Relaxed structures: Sb2Te

In Sb2Te, one Sb atom in 24 (site 1 of 3) was replaced by Be or Lu. All runs used one cell of 36 atoms, in which the atoms and the lattice relaxed.

Sb2Te (P-3m1), relaxed in r2SCAN+D4 (our DFT code):
{"group": "P-3m1", "cell": {"a": 4.312, "c": 17.911}, "sites": [["Sb", "2c", 0, 0, 0.3496], ["Sb", "2d", "1/3", "2/3", 0.1096], ["Sb", "2d", "1/3", "2/3", 0.4341], ["Te", "1a", 0, 0, 0], ["Te", "2d", "1/3", "2/3", 0.7963]]}

Be substituting for Sb (site 1 of 3) in Sb2Te (P-3m1), 1 in 24, relaxed in r2SCAN+D3(BJ) (our DFT code):
{"group": "P3m1", "cell": {"a": 8.518, "c": 17.968}, "sites": [["Be", "1a", 0, 0, 0.3885], ["Sb", "1a", 0, 0, 0.6485], ["Sb", "1b", "1/3", "2/3", 0.1132], ["Sb", "1b", "1/3", "2/3", 0.4315], ["Sb", "1c", "2/3", "1/3", 0.558], ["Sb", "1c", "2/3", "1/3", 0.8909], ["Sb", "3d", 0.1663, 0.3327, 0.5633], ["Sb", "3d", 0.167, 0.334, 0.8903], ["Sb", "3d", 0.3194, 0.1597, 0.426], ["Sb", "3d", 0.3318, 0.1659, 0.1113], ["Sb", "3d", 0.5001, 0.0002, 0.3472], ["Sb", "3d", 0.5021, 0.0043, 0.6471], ["Te", "1a", 0, 0, 0.0001], ["Te", "1b", "1/3", "2/3", 0.7946], ["Te", "1c", "2/3", "1/3", 0.2056], ["Te", "3d", 0.0016, 0.5008, 0.0015], ["Te", "3d", 0.164, 0.3279, 0.2076], ["Te", "3d", 0.3343, 0.1671, 0.7952]]}

Be substituting for Sb (site 1 of 3) in Sb2Te (P-3m1), 1 in 24, relaxed in rVV10 (our DFT code):
{"group": "P3m1", "cell": {"a": 8.729, "c": 18.137}, "sites": [["Be", "1a", 0, 0, 0.3891], ["Sb", "1a", 0, 0, 0.6517], ["Sb", "1b", "1/3", "2/3", 0.1142], ["Sb", "1b", "1/3", "2/3", 0.4305], ["Sb", "1c", "2/3", "1/3", 0.5603], ["Sb", "1c", "2/3", "1/3", 0.8901], ["Sb", "3d", 0.0001, 0.5, 0.3457], ["Sb", "3d", 0.1662, 0.3324, 0.5656], ["Sb", "3d", 0.1669, 0.3337, 0.8884], ["Sb", "3d", 0.3181, 0.159, 0.425], ["Sb", "3d", 0.3321, 0.166, 0.1117], ["Sb", "3d", 0.502, 0.004, 0.6498], ["Te", "1a", 0, 0, 0.9995], ["Te", "1b", "1/3", "2/3", 0.7926], ["Te", "1c", "2/3", "1/3", 0.206], ["Te", "3d", 0.0015, 0.5008, 0.0008], ["Te", "3d", 0.1642, 0.3284, 0.2083], ["Te", "3d", 0.3346, 0.1673, 0.7933]]}

Be substituting for Sb (site 1 of 3) in Sb2Te (P-3m1), 1 in 24, relaxed in HSE06+D3(BJ) (our DFT code):
{"group": "P3m1", "cell": {"a": 8.383, "c": 17.21}, "sites": [["Be", "1a", 0, 0, 0.3777], ["Sb", "1a", 0, 0, 0.6519], ["Sb", "1b", "1/3", "2/3", 0.1198], ["Sb", "1b", "1/3", "2/3", 0.4341], ["Sb", "1c", "2/3", "1/3", 0.5553], ["Sb", "1c", "2/3", "1/3", 0.8909], ["Sb", "3d", 0.1657, 0.3314, 0.562], ["Sb", "3d", 0.167, 0.334, 0.8868], ["Sb", "3d", 0.3141, 0.1571, 0.4262], ["Sb", "3d", 0.3313, 0.1656, 0.1138], ["Sb", "3d", 0.5003, 0.0007, 0.3461], ["Sb", "3d", 0.5025, 0.0051, 0.649], ["Te", "1a", 0, 0, 0.9994], ["Te", "1b", "1/3", "2/3", 0.7873], ["Te", "1c", "2/3", "1/3", 0.211], ["Te", "3d", 0.003, 0.5015, 0.0023], ["Te", "3d", 0.1621, 0.3242, 0.2155], ["Te", "3d", 0.3357, 0.1679, 0.7892]]}

Lu substituting for Sb (site 1 of 3) in Sb2Te (P-3m1), 1 in 24, relaxed in r2SCAN+D3(BJ) (our DFT code):
{"group": "P3m1", "cell": {"a": 8.636, "c": 17.552}, "sites": [["Lu", "1a", 0, 0, 0.3179], ["Sb", "1a", 0, 0, 0.6519], ["Sb", "1b", "1/3", "2/3", 0.0867], ["Sb", "1b", "1/3", "2/3", 0.4371], ["Sb", "1c", "2/3", "1/3", 0.5588], ["Sb", "1c", "2/3", "1/3", 0.8781], ["Sb", "3d", 0.166, 0.332, 0.8895], ["Sb", "3d", 0.1667, 0.3333, 0.5665], ["Sb", "3d", 0.3152, 0.1576, 0.4316], ["Sb", "3d", 0.3285, 0.1643, 0.1196], ["Sb", "3d", 0.5025, 0.0049, 0.6504], ["Sb", "3d", 0.5025, 0.0049, 0.3547], ["Te", "1a", 0, 0, 0.003], ["Te", "1b", "1/3", "2/3", 0.7943], ["Te", "1c", "2/3", "1/3", 0.2124], ["Te", "3d", 0.1652, 0.3305, 0.2139], ["Te", "3d", 0.3303, 0.1652, 0.7916], ["Te", "3d", 0.5015, 0.0029, 0.0021]]}

Lu substituting for Sb (site 1 of 3) in Sb2Te (P-3m1), 1 in 24, relaxed in rVV10 (our DFT code):
{"group": "P3m1", "cell": {"a": 8.835, "c": 17.843}, "sites": [["Lu", "1a", 0, 0, 0.3175], ["Sb", "1a", 0, 0, 0.6532], ["Sb", "1b", "1/3", "2/3", 0.0895], ["Sb", "1b", "1/3", "2/3", 0.4355], ["Sb", "1c", "2/3", "1/3", 0.56], ["Sb", "1c", "2/3", "1/3", 0.8781], ["Sb", "3d", 0.166, 0.332, 0.8888], ["Sb", "3d", 0.1666, 0.3332, 0.5678], ["Sb", "3d", 0.315, 0.1575, 0.43], ["Sb", "3d", 0.3292, 0.1646, 0.1196], ["Sb", "3d", 0.5022, 0.0045, 0.353], ["Sb", "3d", 0.5023, 0.0045, 0.6516], ["Te", "1a", 0, 0, 0.0028], ["Te", "1b", "1/3", "2/3", 0.7937], ["Te", "1c", "2/3", "1/3", 0.2121], ["Te", "3d", 0.1649, 0.3298, 0.2141], ["Te", "3d", 0.3311, 0.1655, 0.7915], ["Te", "3d", 0.5008, 0.0015, 0.0029]]}

Lu substituting for Sb (site 1 of 3) in Sb2Te (P-3m1), 1 in 24, relaxed in r2SCAN+D4 (our DFT code):
{"group": "P3m1", "cell": {"a": 8.653, "c": 17.645}, "sites": [["Lu", "1a", 0, 0, 0.3177], ["Sb", "1a", 0, 0, 0.6515], ["Sb", "1b", "1/3", "2/3", 0.0859], ["Sb", "1b", "1/3", "2/3", 0.4368], ["Sb", "1c", "2/3", "1/3", 0.5592], ["Sb", "1c", "2/3", "1/3", 0.8778], ["Sb", "3d", 0.166, 0.332, 0.89], ["Sb", "3d", 0.1666, 0.3333, 0.5667], ["Sb", "3d", 0.3152, 0.1576, 0.4311], ["Sb", "3d", 0.3282, 0.1641, 0.1197], ["Sb", "3d", 0.5024, 0.0048, 0.6501], ["Sb", "3d", 0.5024, 0.0049, 0.3548], ["Te", "1a", 0, 0, 0.0032], ["Te", "1b", "1/3", "2/3", 0.7954], ["Te", "1c", "2/3", "1/3", 0.2117], ["Te", "3d", 0.1649, 0.3297, 0.2133], ["Te", "3d", 0.3302, 0.1651, 0.7924], ["Te", "3d", 0.5012, 0.0025, 0.0021]]}

Lu substituting for Sb (site 1 of 3) in Sb2Te (P-3m1), 1 in 24, relaxed in HSE06+D3(BJ) (our DFT code):
{"group": "P3m1", "cell": {"a": 8.48, "c": 17.068}, "sites": [["Lu", "1a", 0, 0, 0.3185], ["Sb", "1a", 0, 0, 0.6536], ["Sb", "1b", "1/3", "2/3", 0.0874], ["Sb", "1b", "1/3", "2/3", 0.4387], ["Sb", "1c", "2/3", "1/3", 0.5571], ["Sb", "1c", "2/3", "1/3", 0.8772], ["Sb", "3d", 0.1662, 0.3323, 0.8872], ["Sb", "3d", 0.1671, 0.3342, 0.5663], ["Sb", "3d", 0.3148, 0.1574, 0.435], ["Sb", "3d", 0.3293, 0.1646, 0.1199], ["Sb", "3d", 0.5028, 0.0055, 0.3543], ["Sb", "3d", 0.503, 0.0059, 0.6525], ["Te", "1a", 0, 0, 0.0024], ["Te", "1b", "1/3", "2/3", 0.7891], ["Te", "1c", "2/3", "1/3", 0.2155], ["Te", "3d", 0.1685, 0.337, 0.2159], ["Te", "3d", 0.33, 0.165, 0.7877], ["Te", "3d", 0.503, 0.0059, 0.0014]]}

Lu substituting for Sb (site 1 of 3) in Sb2Te (P-3m1), 1 in 24, relaxed in rev-vdW-DF2 (CP2K):
{"group": "P3m1", "cell": {"a": 8.795, "c": 17.837}, "sites": [["Lu", "1a", 0, 0, 0.3096], ["Sb", "1a", 0, 0, 0.6535], ["Sb", "1b", "1/3", "2/3", 0.0891], ["Sb", "1b", "1/3", "2/3", 0.436], ["Sb", "1c", "2/3", "1/3", 0.5586], ["Sb", "1c", "2/3", "1/3", 0.8789], ["Sb", "3d", 0.166, 0.3321, 0.8901], ["Sb", "3d", 0.1666, 0.3331, 0.5674], ["Sb", "3d", 0.3066, 0.1533, 0.4279], ["Sb", "3d", 0.3294, 0.1647, 0.1201], ["Sb", "3d", 0.5025, 0.005, 0.3534], ["Sb", "3d", 0.503, 0.0061, 0.6516], ["Te", "1a", 0, 0, 0.004], ["Te", "1b", "1/3", "2/3", 0.7944], ["Te", "1c", "2/3", "1/3", 0.2134], ["Te", "3d", 0.1671, 0.3342, 0.2152], ["Te", "3d", 0.3298, 0.1649, 0.7919], ["Te", "3d", 0.5021, 0.0042, 0.0034]]}
